Monoclinic In5Al2GaTe8 from first principles

This crystal was derived from In5Ga3Te8 (C2; itself made from InTe by substitution) by replacing 66.7% of the Ga by Al in an ordered pattern.

We optimised the atoms and lattice with plane-wave r2SCAN in VASP, keeping the symmetry. We then ran the hybrid r2SCAN0 (VASP) on the result. For comparison we relaxed it with PBEsol (VASP).

Computing times, on virtual CPUs of a shared Intel Xeon server
Method | k-points | One run
r2SCAN (VASP) | 4×4×2 | not given
r2SCAN (GPAW) | 4×4×2 | 13 min on 8 CPUs
PBEsol (VASP) | 4×4×2 | not given
r2SCAN0 (VASP) | 2×2×1 | not given
One run is the wall time to compute the 16-atom cell from scratch, at fixed geometry with those k-points, plus any analysis of its bands, orbitals and charges, which differs between methods.

The r2SCAN0 k-mesh misses a band edge, which was reached by a step of 0.65 eV along the r2SCAN bands. Spin-orbit coupling is left out of the properties listed below, though the crystal holds Te.

The crystal is monoclinic (C2). Its primitive cell in fractional coordinates:
a, b, c = 6.992, 6.992, 12.125 Å; α, β, γ = 89.99°, 89.99°, 60.38°
Ga 0.5805 0.4195 0
Al 0.9992 0.4939 0.2443
Al 0.5061 0.0008 0.7557
In 0.1634 0.8366 0
In 0.5022 0.9969 0.2502
In 0.3388 0.6612 0.5
In 0.8853 0.1147 0.5
In 0.0031 0.4978 0.7498
Te 0.7641 0.7141 0.4202
Te 0.0613 0.088 0.2372
Te 0.4029 0.4384 0.2529
Te 0.7713 0.7376 0.0751
Te 0.2624 0.2287 0.9249
Te 0.5616 0.5971 0.7471
Te 0.912 0.9387 0.7628
Te 0.2859 0.2359 0.5798

Property | r2SCAN | r2SCAN0 | PBEsol
Band gap (eV) | 0.52 | 1.55 | 0.24
Formation energy (eV/atom) | −0.406 | n/a | −0.279
Volume per atom (Å³) | 32.21 | n/a | 29.70
Harmonic-mean electron mass (m_e) | 0.348 | n/a | n/a

In r2SCAN the gap is indirect; the valence edge is mainly Te p and In s.

At 0 K, the machine-learned potential PET-OMat-S finds no imaginary vibration in a supercell of 64 atoms.